Relaxed structures: Mg5Ni3O8

One point defect at a time was put into Mg5Ni3O8: Mg vacancy (site 1 of 3); Ni-on-Mg antisite (site 1 of 3); Mg vacancy (site 2 of 3). The perfect cell has 32 atoms. Its lattice was held, and the atoms relaxed.

A neutral Mg vacancy (site 1 of 3) in Mg5Ni3O8 (R-3m), 32-atom cell, spin-polarized, relaxed in r2SCAN (VASP):
{"group": "C2/m", "cell": {"a": 10.271, "b": 5.93, "c": 10.206, "beta": 109.6}, "sites": [["Mg", "2b", 0, 0.5, 0], ["Mg", "4i", 0.2407, 0, 0.7395], ["Mg", "4i", 0.2491, 0.5, 0.7538], ["Mg", "8j", 0.0042, 0.2454, 0.2592], ["Ni", "2a", 0, 0, 0], ["Ni", "2d", 0, 0.5, 0.5], ["Ni", "4e", 0.25, 0.25, 0], ["Ni", "4f", 0.25, 0.25, 0.5], ["O", "4i", 0.1212, 0, 0.8664], ["O", "4i", 0.1228, 0.5, 0.8745], ["O", "4i", 0.1275, 0.5, 0.3733], ["O", "4i", 0.1396, 0, 0.3771], ["O", "8j", 0.1235, 0.2738, 0.6197], ["O", "8j", 0.127, 0.2513, 0.1269]]}

A neutral Mg vacancy (site 1 of 3) in Mg5Ni3O8 (R-3m), 32-atom cell, spin-polarized, relaxed in PBEsol (VASP):
{"group": "C2/m", "cell": {"a": 10.284, "b": 5.937, "c": 10.169, "beta": 109.7}, "sites": [["Mg", "2b", 0, 0.5, 0], ["Mg", "4i", 0.2403, 0, 0.7383], ["Mg", "4i", 0.2497, 0.5, 0.754], ["Mg", "8j", 0.004, 0.2448, 0.2604], ["Ni", "2a", 0, 0, 0], ["Ni", "2d", 0, 0.5, 0.5], ["Ni", "4e", 0.25, 0.25, 0], ["Ni", "4f", 0.25, 0.25, 0.5], ["O", "4i", 0.1219, 0, 0.8678], ["O", "4i", 0.1234, 0.5, 0.8747], ["O", "4i", 0.1274, 0.5, 0.3744], ["O", "4i", 0.14, 0, 0.3788], ["O", "8j", 0.1243, 0.2736, 0.6181], ["O", "8j", 0.1267, 0.2509, 0.1263]]}

A neutral Ni-on-Mg antisite (site 1 of 3) in Mg5Ni3O8 (R-3m), 32-atom cell, spin-polarized, relaxed in r2SCAN (VASP):
{"group": "R-3m", "cell": {"a": 5.93, "c": 28.842}, "sites": [["Mg", "3b", 0, 0, 0.5], ["Mg", "6c", 0, 0, 0.2495], ["Mg", "18h", 0.0007, 0.5003, 0.7496], ["Ni", "3a", 0, 0, 0], ["Ni", "9d", 0, 0.5, 0.5], ["Ni", "9e", 0, 0.5, 0], ["O", "6c", 0, 0, 0.1244], ["O", "6c", 0, 0, 0.3754], ["O", "18h", 0.0001, 0.5, 0.3755], ["O", "18h", 0.002, 0.501, 0.1245]]}

A neutral Ni-on-Mg antisite (site 1 of 3) in Mg5Ni3O8 (R-3m), 32-atom cell, spin-polarized, relaxed in PBEsol (VASP):
{"group": "R-3m", "cell": {"a": 5.937, "c": 28.722}, "sites": [["Mg", "3b", 0, 0, 0.5], ["Mg", "6c", 0, 0, 0.2495], ["Mg", "18h", 0.001, 0.5005, 0.7493], ["Ni", "3a", 0, 0, 0], ["Ni", "9d", 0, 0.5, 0.5], ["Ni", "9e", 0, 0.5, 0], ["O", "6c", 0, 0, 0.1249], ["O", "6c", 0, 0, 0.3748], ["O", "18h", 0, 0.5, 0.6251], ["O", "18h", 0.0014, 0.5007, 0.1245]]}

A neutral Mg vacancy (site 2 of 3) in Mg5Ni3O8 (R-3m), 32-atom cell, spin-polarized, relaxed in r2SCAN (VASP):
{"group": "R-3m", "cell": {"a": 5.93, "c": 28.842}, "sites": [["Mg", "3a", 0, 0, 0], ["Mg", "6c", 0, 0, 0.2518], ["Mg", "9d", 0, 0.5, 0.5], ["Mg", "9e", 0, 0.5, 0], ["Ni", "18h", 0.0074, 0.5037, 0.2475], ["O", "6c", 0, 0, 0.1261], ["O", "6c", 0, 0, 0.3744], ["O", "18h", 0.0024, 0.5012, 0.6252], ["O", "18h", 0.0107, 0.5053, 0.8783]]}

A neutral Mg vacancy (site 2 of 3) in Mg5Ni3O8 (R-3m), 32-atom cell, spin-polarized, relaxed in PBEsol (VASP):
{"group": "R-3m", "cell": {"a": 5.937, "c": 28.722}, "sites": [["Mg", "3b", 0, 0, 0.5], ["Mg", "6c", 0, 0, 0.2483], ["Mg", "9d", 0, 0.5, 0.5], ["Mg", "9e", 0, 0.5, 0], ["Ni", "18h", 0.0073, 0.5036, 0.7474], ["O", "6c", 0, 0, 0.1253], ["O", "6c", 0, 0, 0.3743], ["O", "18h", 0.0032, 0.5016, 0.125], ["O", "18h", 0.0082, 0.5041, 0.3785]]}
